Relaxed structures: RbY2TlSe4

Biaxial strain was applied to RbY2TlSe4 in the (11-20) plane. Positive strain is tensile. The atoms and the rest of the lattice relaxed, so that the only stress is the imposed one.

RbY2TlSe4 (P-6m2), relaxed in HSE06 (VASP):
{"group": "P-6m2", "cell": {"a": 4.187, "c": 15.743}, "sites": [["Rb", "1a", 0, 0, 0], ["Se", "2g", 0, 0, 0.3534], ["Se", "2h", "1/3", "2/3", 0.1545], ["Tl", "1d", "1/3", "2/3", 0.5], ["Y", "2i", "2/3", "1/3", 0.254]]}

RbY2TlSe4 (P-6m2), relaxed in PBEsol (VASP):
{"group": "P-6m2", "cell": {"a": 4.132, "c": 15.507}, "sites": [["Rb", "1a", 0, 0, 0], ["Se", "2g", 0, 0, 0.3566], ["Se", "2h", "1/3", "2/3", 0.1539], ["Tl", "1d", "1/3", "2/3", 0.5], ["Y", "2i", "2/3", "1/3", 0.2552]]}

RbY2TlSe4 (P-6m2), relaxed in SG4 (VASP):
{"group": "P-6m2", "cell": {"a": 4.123, "c": 15.543}, "sites": [["Rb", "1a", 0, 0, 0], ["Se", "2g", 0, 0, 0.3569], ["Se", "2h", "1/3", "2/3", 0.1542], ["Tl", "1d", "1/3", "2/3", 0.5], ["Y", "2i", "2/3", "1/3", 0.2555]]}

RbY2TlSe4 (P-6m2), -1% biaxial strain in the (11-20) plane, relaxed in HSE06 (VASP):
{"group": "Amm2", "cell": {"a": 15.586, "b": 4.216, "c": 7.18}, "sites": [["Rb", "2a", 0, 0, 0.9966], ["Se", "4c", 0.1539, 0, 0.3323], ["Se", "4c", 0.354, 0, 0.0014], ["Tl", "2b", 0.5, 0, 0.3356], ["Y", "4c", 0.254, 0, 0.6668]]}

RbY2TlSe4 (P-6m2), -1% biaxial strain in the (11-20) plane, relaxed in PBEsol (VASP):
{"group": "Amm2", "cell": {"a": 15.352, "b": 4.164, "c": 7.086}, "sites": [["Rb", "2a", 0, 0, 0.9961], ["Se", "4c", 0.1532, 0, 0.332], ["Se", "4c", 0.357, 0, 0.0017], ["Tl", "2b", 0.5, 0, 0.3363], ["Y", "4c", 0.2551, 0, 0.6668]]}

RbY2TlSe4 (P-6m2), -1% biaxial strain in the (11-20) plane, relaxed in r2SCAN (VASP):
{"group": "Amm2", "cell": {"a": 15.576, "b": 4.22, "c": 7.185}, "sites": [["Rb", "2a", 0, 0, 0.9964], ["Se", "4c", 0.1536, 0, 0.3322], ["Se", "4c", 0.3547, 0, 0.0015], ["Tl", "2b", 0.5, 0, 0.3359], ["Y", "4c", 0.2542, 0, 0.6668]]}

RbY2TlSe4 (P-6m2), -1% biaxial strain in the (11-20) plane, relaxed in SG4 (VASP):
{"group": "Amm2", "cell": {"a": 15.387, "b": 4.155, "c": 7.069}, "sites": [["Rb", "2a", 0, 0, 0.996], ["Se", "4c", 0.1535, 0, 0.3319], ["Se", "4c", 0.3573, 0, 0.0017], ["Tl", "2b", 0.5, 0, 0.3365], ["Y", "4c", 0.2554, 0, 0.6668]]}

RbY2TlSe4 (P-6m2), +1% biaxial strain in the (11-20) plane, relaxed in HSE06 (VASP):
{"group": "Amm2", "cell": {"a": 15.901, "b": 4.161, "c": 7.325}, "sites": [["Rb", "2a", 0, 0, 0.9972], ["Se", "4c", 0.1552, 0, 0.6658], ["Se", "4c", 0.3528, 0, 0.0013], ["Tl", "2b", 0.5, 0, 0.6682], ["Y", "4c", 0.2541, 0, 0.3335]]}

RbY2TlSe4 (P-6m2), +1% biaxial strain in the (11-20) plane, relaxed in PBEsol (VASP):
{"group": "Amm2", "cell": {"a": 15.662, "b": 4.104, "c": 7.229}, "sites": [["Rb", "2a", 0, 0, 0.9967], ["Se", "4c", 0.1546, 0, 0.6656], ["Se", "4c", 0.3561, 0, 0.0015], ["Tl", "2b", 0.5, 0, 0.6689], ["Y", "4c", 0.2553, 0, 0.3335]]}

RbY2TlSe4 (P-6m2), +1% biaxial strain in the (11-20) plane, relaxed in r2SCAN (VASP):
{"group": "Amm2", "cell": {"a": 15.891, "b": 4.164, "c": 7.33}, "sites": [["Rb", "2a", 0, 0, 0.997], ["Se", "4c", 0.1548, 0, 0.6658], ["Se", "4c", 0.3536, 0, 0.0013], ["Tl", "2b", 0.5, 0, 0.6684], ["Y", "4c", 0.2543, 0, 0.3335]]}

RbY2TlSe4 (P-6m2), +1% biaxial strain in the (11-20) plane, relaxed in SG4 (VASP):
{"group": "Amm2", "cell": {"a": 15.698, "b": 4.095, "c": 7.212}, "sites": [["Rb", "2a", 0, 0, 0.9966], ["Se", "4c", 0.1549, 0, 0.6655], ["Se", "4c", 0.3564, 0, 0.0015], ["Tl", "2b", 0.5, 0, 0.6691], ["Y", "4c", 0.2556, 0, 0.3335]]}

RbY2TlSe4 (P-6m2), +2% biaxial strain in the (11-20) plane, relaxed in HSE06 (VASP):
{"group": "Amm2", "cell": {"a": 16.058, "b": 4.138, "c": 7.398}, "sites": [["Rb", "2a", 0, 0, 0.995], ["Se", "4c", 0.1559, 0, 0.6652], ["Se", "4c", 0.3522, 0, 0.0024], ["Tl", "2b", 0.5, 0, 0.6689], ["Y", "4c", 0.2541, 0, 0.3337]]}

RbY2TlSe4 (P-6m2), +2% biaxial strain in the (11-20) plane, relaxed in PBEsol (VASP):
{"group": "Amm2", "cell": {"a": 15.817, "b": 4.079, "c": 7.3}, "sites": [["Rb", "2a", 0, 0, 0.994], ["Se", "4c", 0.1553, 0, 0.6646], ["Se", "4c", 0.3555, 0, 0.0028], ["Tl", "2b", 0.5, 0, 0.6704], ["Y", "4c", 0.2554, 0, 0.3337]]}

RbY2TlSe4 (P-6m2), +2% biaxial strain in the (11-20) plane, relaxed in r2SCAN (VASP):
{"group": "Amm2", "cell": {"a": 16.048, "b": 4.14, "c": 7.403}, "sites": [["Rb", "2a", 0, 0, 0.9946], ["Se", "4c", 0.1555, 0, 0.6652], ["Se", "4c", 0.353, 0, 0.0025], ["Tl", "2b", 0.5, 0, 0.6694], ["Y", "4c", 0.2544, 0, 0.3337]]}

RbY2TlSe4 (P-6m2), +2% biaxial strain in the (11-20) plane, relaxed in SG4 (VASP):
{"group": "Amm2", "cell": {"a": 15.854, "b": 4.069, "c": 7.283}, "sites": [["Rb", "2a", 0, 0, 0.9937], ["Se", "4c", 0.1557, 0, 0.6645], ["Se", "4c", 0.3558, 0, 0.0029], ["Tl", "2b", 0.5, 0, 0.6708], ["Y", "4c", 0.2557, 0, 0.3336]]}

RbY2TlSe4 (P-6m2), +2% biaxial strain in the (11-20) plane, other dimensions held, relaxed in HSE06 (VASP):
{"group": "Amm2", "cell": {"a": 16.058, "b": 4.187, "c": 7.398}, "sites": [["Rb", "2a", 0, 0, 0.997], ["Se", "4c", 0.1564, 0, 0.6658], ["Se", "4c", 0.3518, 0, 0.0015], ["Tl", "2b", 0.5, 0, 0.6678], ["Y", "4c", 0.2542, 0, 0.3336]]}

RbY2TlSe4 (P-6m2), +2% biaxial strain in the (11-20) plane, other dimensions held, relaxed in PBEsol (VASP):
{"group": "Amm2", "cell": {"a": 15.817, "b": 4.132, "c": 7.3}, "sites": [["Rb", "2a", 0, 0, 0.9965], ["Se", "4c", 0.156, 0, 0.6655], ["Se", "4c", 0.3551, 0, 0.0017], ["Tl", "2b", 0.5, 0, 0.6686], ["Y", "4c", 0.2556, 0, 0.3336]]}

RbY2TlSe4 (P-6m2), +2% biaxial strain in the (11-20) plane, other dimensions held, relaxed in r2SCAN (VASP):
{"group": "Amm2", "cell": {"a": 16.048, "b": 4.19, "c": 7.403}, "sites": [["Rb", "2a", 0, 0, 0.9967], ["Se", "4c", 0.1561, 0, 0.6658], ["Se", "4c", 0.3526, 0, 0.0015], ["Tl", "2b", 0.5, 0, 0.6682], ["Y", "4c", 0.2545, 0, 0.3336]]}

RbY2TlSe4 (P-6m2), +2% biaxial strain in the (11-20) plane, other dimensions held, relaxed in SG4 (VASP):
{"group": "Amm2", "cell": {"a": 15.854, "b": 4.123, "c": 7.283}, "sites": [["Rb", "2a", 0, 0, 0.9964], ["Se", "4c", 0.1563, 0, 0.6654], ["Se", "4c", 0.3554, 0, 0.0017], ["Tl", "2b", 0.5, 0, 0.6688], ["Y", "4c", 0.2559, 0, 0.3335]]}
